Relaxed structures: LaP

Films of LaP were cut with (001) or (110) faces. Each has the bulk's composition, and bare surfaces. The in-plane lattice was held at the bulk's, and all atoms relaxed.

The (001) surface of LaP (Fm-3m), 12.0 Å film, relaxed in PBEsol (Quantum ESPRESSO):
8
Lattice="4.2274 0 0 0 4.2274 0 0 0 21.9649" pbc="T T F"
P 0 0 6.552
La 2.114 2.114 6.569
La 0 0 9.492
P 2.114 2.114 9.471
P 0 0 12.494
La 2.114 2.114 12.473
La 0 0 15.396
P 2.114 2.114 15.413

The (110) surface of LaP (Fm-3m), 12.7 Å film, relaxed in PBEsol (Quantum ESPRESSO):
12
Lattice="5.9785 0 0 0 4.2274 0 0 0 23.5653" pbc="T T F"
P 0 2.114 6.617
La 2.989 2.114 6.636
P 2.989 0 8.528
La 0 0 8.569
P 0 2.114 10.777
La 2.989 2.114 10.762
La 0 0 12.803
P 2.989 0 12.788
P 0 2.114 15.037
La 2.989 2.114 14.996
La 0 0 16.929
P 2.989 0 16.948
